Crystal record: SrPd2Al (P63/mmc)

SrPd2Al was modelled from BaPd2Al (P63/mmc) by replacing Ba by Sr.

How was it computed?
We optimised the atoms and lattice with plane-wave r2SCAN in our DFT code, keeping the symmetry. For comparison we relaxed it with PBEsol (our DFT code), the machine-learned potential SevenNet-l3i5 and SCAN (VASP).

Computing times, on virtual CPUs of a shared AMD EPYC server
Method | k-points | One run
r2SCAN (our DFT code) | 10×10×4 | 51 s on 1 CPU
PBEsol (our DFT code) | 10×10×4 | 30 s on 1 CPU
SCAN (VASP) | 10×10×4 | not given
HSE06 (our DFT code) | 8×8×3 | 44 s on 4 CPUs
SevenNet-l3i5 | n/a | under 1 s on 1 CPU
One run is the wall time to compute the 8-atom cell from scratch, at fixed geometry with those k-points, plus any analysis of its bands, orbitals and charges, which differs between methods.

The resistivity is only the part that phonons cause in a perfect, ordered crystal, by the Boltzmann equation with harmonic phonons and no thermal expansion. In tests, half of 74 compounds measured 1.1 to 2 times r2SCAN's value, or 1.2 to 2.1 times PBEsol's, in part from their defects. A quarter measured more, carbides often several times as much, and a few about a third less than was computed. The mean over directions is the inverse of the mean conductivity, and is near a polycrystal's value. The density of states is a broadened average over interpolated bands, and can be 20% or more from the value at the Fermi level itself.

Where are the atoms?
Hexagonal, P63/mmc (No. 194), with a = 4.341 Å, c = 10.780 Å
Al 2a (0, 0, 0)
Pd 4f (2/3, 1/3, 0.0520)
Sr 2c (1/3, 2/3, 1/4)

What is known of its stability?
At 0 K, r2SCAN finds no imaginary vibration in a supercell of 256 atoms.

What does the calculation predict?
Property | r2SCAN | PBEsol | SevenNet-l3i5 | SCAN
Formation energy (eV/atom) | −0.782 | −0.727 | −0.754 | −0.861
Volume per atom (Å³) | 21.99 | 21.34 | 22.21 | 21.71
Resistivity from phonons at 300 K (mean over directions), in μΩ cm | 10.7 | 10.5 | n/a | n/a
Bulk modulus (GPa) | n/a | 60 | 65 | n/a
Density of states at E_F (states/eV per atom) | 0.40 | 0.43 | n/a | 0.39
Shear modulus (GPa) | n/a | 29 | 22 | n/a
Debye temperature from elasticity (K) | n/a | 257 | 227 | n/a

It has no band gap in r2SCAN. It has none in HSE06 either.